Computed properties of MnNiSeS (Pmm2)

This crystal was derived from MnCoS2 (P-4m2) by replacing Co by Ni, then making a 1 + 1 superlattice of S and Se (001) planes.

Structure relaxed by r2SCAN+rVV10 in the program VASP. Also run on that structure: the hybrid HSE06 (VASP) and RPA@r2SCAN (VASP). Relaxed separately: rev-vdW-DF2 (VASP).

Computing times, on virtual CPUs of a shared Intel Xeon server
Method | k-points | One run
r2SCAN+rVV10 (VASP) | 10×10×7 | not given
rev-vdW-DF2 (VASP) | 10×10×7 | not given
r2SCAN (VASP) | 10×10×7 | not given
HSE06 (VASP) | 10×10×6 | not given
RPA@r2SCAN (VASP) | n/a | not given
PBEsol+DMFT (w2dynamics) | 12×12×8 | 11 min on 8 CPUs
One run is the wall time to compute the 4-atom cell from scratch, at fixed geometry with those k-points, plus any analysis of its bands, orbitals and charges, which differs between methods. HSE06 (VASP) takes its exact exchange from every second k-point along each axis. The RPA's time for a cell covers about twenty starts of its program, on the primitive cell and several k-meshes, which count as one run. DMFT's k-points and times are for primitive cells, which can have fewer atoms, and one run covers its bands and all the iterations of its loop.

The properties listed below are for a state with no moment on Mn or Ni. The formation energy's elemental references include antiferromagnetic fcc Mn and the S8 molecule. The RPA's numerical error is about 5 meV per atom in a crystal with a clear gap and 15 in one without, or at times three times that, so it doesn't resolve smaller differences. Its formation energies count from magnetic elements whose own energies can be 0.1 to 0.2 eV per atom off. Optical values are for the mean permittivity over polarisations, from direct transitions, broadened by 0.1 eV or more, and lack excitons, local fields and phonons. They have a k-mesh of their own (18×18×14), which can leave them a few per cent off. Free electrons have Gaussian fillings of 0.2 eV here, and an assumed damping of 0.1 eV. In tests on known metals, the reflectance of orange or red light was typically 5 points off, but up to 30 in coloured ones such as copper and gold. In tests on known crystals, the index and extinction at 193 nm were typically 0.1 off, and at times 0.6. HSE06 tends to make a metal's bands too wide and its moments too large, so a GGA is often nearer to measurement. The density of states is a broadened average over interpolated bands, and can be 20% or more from the value at the Fermi level itself.

Orthorhombic, Pmm2 (No. 25), with a = 3.595 Å, b = 3.623 Å, c = 5.261 Å
Se 1c (1/2, 0, 0.735)
S 1b (0, 1/2, 0.241)
Mn 1d (1/2, 1/2, 0.011)
Ni 1a (0, 0, 0.012)

Property | r2SCAN+rVV10 | HSE06 | rev-vdW-DF2 | RPA@r2SCAN
Formation energy (eV/atom) | −0.388 | n/a | −0.464 | −0.426
Volume per atom (Å³) | 17.13 | n/a | 17.17 | n/a
Reflectance at 589 nm (%) | 41.3 | n/a | 41.4 | n/a
Refractive index at 589 nm | 2.43 | n/a | 2.70 | n/a
Extinction coefficient at 193 nm | 1.41 | n/a | 1.38 | n/a
Density of states within 0.4 eV of E_F (states/eV per atom) | 0.60 | 0.33 | 0.70 | n/a

It has no band gap in r2SCAN+rVV10. It has none in HSE06 either. Dynamical mean-field theory (PBEsol+DMFT in w2dynamics; U = 6 eV and J = 0.76 eV on Mn d; U = 8.5 eV and J = 0.93 eV on Ni d; a static U of 3 eV on S p and 3 eV on Se p) describes the paramagnet at 600 K. Such results depend on U and J, and some true Mott insulators stay metals. The paramagnet is a metal whose quasiparticles are damped, so its mass enhancement is rough. It has a mass enhancement of 2.1 and unscreened d moments of up to 1.4 μB.